Relaxed structures: Ge5S2SeTe2

Films of Ge5S2SeTe2 with (010) faces were cut to different thicknesses. Each has the bulk's composition, and bare surfaces. Indices refer to the conventional cell of the ordered crystal (Cm). The in-plane lattice was held at the bulk's, and all atoms relaxed.

The (010) surface of Ge5S2SeTe2 (Cm), 4.0 Å film, relaxed in PBEsol:
20
Lattice="28.7088 0.0078 0 -0.2261 4.1295 0 0 0 14.9775" pbc="T T F"
Ge 25.726 2.135 5.71
Te 28.514 2.14 5.673
Te 22.482 2.136 5.787
Ge 3.021 2.138 6.322
Ge 19.746 2.166 6.371
Se 5.472 2.204 7.034
S 25.625 0.135 7.075
S 16.821 2.168 7.381
Ge 0.159 0.061 7.497
Ge 23.245 0.085 7.511
Ge 8.778 2.146 7.467
Ge 14.401 2.13 7.48
S 2.579 0.1 7.597
Se 19.94 0.143 7.944
S 11.157 2.196 7.902
Ge 5.504 0.097 8.607
Ge 17.488 0.077 8.655
Te 8.241 0.067 9.191
Ge 11.485 0.066 9.267
Te 14.272 0.071 9.304

The (010) surface of Ge5S2SeTe2 (Cm), 5.9 Å film, relaxed in PBEsol:
30
Lattice="28.7088 0.0078 0 -0.2261 4.1295 0 0 0 16.9549" pbc="T T F"
Te 22.577 1.815 6.418
Te 28.287 2.013 6.444
Ge 8.889 2.483 6.542
Ge 14.682 2.476 6.533
Se 5.207 2.265 6.641
Ge 20.043 1.666 6.748
S 11.087 2.612 6.731
S 16.881 2.577 6.679
Ge 2.871 2.134 6.831
Ge 25.757 1.87 6.939
Ge 17.27 0.023 8.477
S 2.734 0.068 8.477
Ge 5.45 0.186 8.477
Ge 11.334 0.185 8.477
Te 8.405 0.342 8.477
Te 14.272 0.323 8.477
Se 19.828 3.717 8.477
Ge 22.72 3.857 8.477
S 25.506 3.932 8.477
Ge -0.213 4.078 8.477
Ge 25.757 1.87 10.015
Ge 2.871 2.134 10.124
Ge 20.043 1.666 10.207
S 11.087 2.612 10.224
Se 5.207 2.265 10.314
S 16.881 2.577 10.276
Ge 8.889 2.483 10.413
Ge 14.682 2.476 10.422
Te 22.577 1.815 10.537
Te 28.287 2.013 10.511

The (010) surface of Ge5S2SeTe2 (Cm), 7.9 Å film, relaxed in PBEsol:
40
Lattice="28.7088 0.0078 0 -0.2261 4.1295 0 0 0 18.9324" pbc="T T F"
Te 22.561 2.185 5.687
Te 28.461 2.147 5.784
Ge 19.872 2.126 6.249
Ge 25.735 2.195 6.22
Ge 2.931 2.163 6.589
Ge 14.503 2.114 7.104
Se 5.415 2.181 7.072
S 16.873 2.158 7.147
Ge 8.8 2.177 7.224
Ge 23.074 0.115 7.536
S 11.144 2.214 7.502
Ge 0.096 0.076 7.649
S 25.597 0.201 7.646
S 2.533 0.143 7.927
Se 19.988 0.076 7.857
Ge 17.207 4.12 8.527
Ge 5.558 0.081 8.677
Te 14.283 0.049 8.94
Te 8.343 0.109 9.022
Ge 11.23 4.089 8.969
Te 22.584 2.177 9.911
Ge 25.698 2.028 9.963
Te 28.525 2.118 9.992
Ge 19.799 2.149 10.255
Ge 2.966 2.051 10.405
S 16.775 2.212 11.005
Se 5.521 2.137 11.075
Ge 14.337 2.145 11.283
S 11.13 2.262 11.286
S 25.612 0.153 11.431
Ge 8.606 2.176 11.396
Ge 23.268 0.116 11.708
Ge 0.261 0.046 11.829
S 2.632 0.089 11.786
Se 19.882 0.12 11.86
Ge 17.399 0.103 12.343
Ge 5.631 0.057 12.683
Ge 11.494 0.126 12.712
Te 14.22 0.079 13.148
Te 8.319 0.117 13.245
